Relaxed structures: Ti2MoBi

In Ti2MoBi, one Ti atom in 16 was replaced by Mn or Ta. All runs used one cell of 32 atoms, in which the atoms and the lattice relaxed.

Ti2MoBi (P4/mmm), relaxed in PBEsol:
{"group": "P4/mmm", "cell": {"a": 3.435, "c": 5.977}, "sites": [["Bi", "1d", 0.5, 0.5, 0.5], ["Mo", "1c", 0.5, 0.5, 0], ["Ti", "2g", 0, 0, 0.2254]]}

Ti2MoBi (P4/mmm), relaxed in HSE06:
{"group": "P4/mmm", "cell": {"a": 3.472, "c": 5.903}, "sites": [["Bi", "1d", 0.5, 0.5, 0.5], ["Mo", "1c", 0.5, 0.5, 0], ["Ti", "2g", 0, 0, 0.2283]]}

Mn substituting for Ti in Ti2MoBi (P4/mmm), 1 in 16, spin-polarized, relaxed in PBEsol:
{"group": "I4mm", "cell": {"a": 9.696, "c": 11.964}, "sites": [["Bi", "8d", 0, 0.2475, 0.2488], ["Bi", "8d", 0, 0.2504, 0.7507], ["Mn", "2a", 0, 0, 0.1086], ["Mo", "8d", 0, 0.2502, 0.5002], ["Mo", "8d", 0, 0.2513, 0.9997], ["Ti", "2a", 0, 0, 0.3906], ["Ti", "2a", 0, 0, 0.6135], ["Ti", "2a", 0, 0, 0.8918], ["Ti", "4b", 0, 0.5, 0.1114], ["Ti", "4b", 0, 0.5, 0.3864], ["Ti", "8c", 0.2496, 0.2496, 0.3877], ["Ti", "8c", 0.2496, 0.2496, 0.1129]]}

Ta substituting for Ti in Ti2MoBi (P4/mmm), 1 in 16, relaxed in PBEsol:
{"group": "I4mm", "cell": {"a": 9.73, "c": 11.967}, "sites": [["Bi", "8d", 0, 0.2498, 0.7499], ["Bi", "8d", 0, 0.252, 0.2509], ["Mo", "8d", 0, 0.2498, 0.5001], ["Mo", "8d", 0, 0.2507, 0.9998], ["Ta", "2a", 0, 0, 0.1101], ["Ti", "2a", 0, 0, 0.3853], ["Ti", "2a", 0, 0, 0.6121], ["Ti", "2a", 0, 0, 0.885], ["Ti", "4b", 0, 0.5, 0.1132], ["Ti", "4b", 0, 0.5, 0.3885], ["Ti", "8c", 0.2497, 0.2497, 0.3872], ["Ti", "8c", 0.2498, 0.2498, 0.1131]]}

Ta substituting for Ti in Ti2MoBi (P4/mmm), 1 in 16, relaxed in HSE06:
{"group": "I4mm", "cell": {"a": 9.834, "c": 11.809}, "sites": [["Bi", "8d", 0, 0.2498, 0.75], ["Bi", "8d", 0, 0.252, 0.2507], ["Mo", "8d", 0, 0.2498, 0.5], ["Mo", "8d", 0, 0.25, 0], ["Ta", "2a", 0, 0, 0.1121], ["Ti", "2a", 0, 0, 0.3838], ["Ti", "2a", 0, 0, 0.6137], ["Ti", "2a", 0, 0, 0.883], ["Ti", "4b", 0, 0.5, 0.1145], ["Ti", "4b", 0, 0.5, 0.3872], ["Ti", "8c", 0.2497, 0.2497, 0.3857], ["Ti", "8c", 0.2499, 0.2499, 0.6146]]}
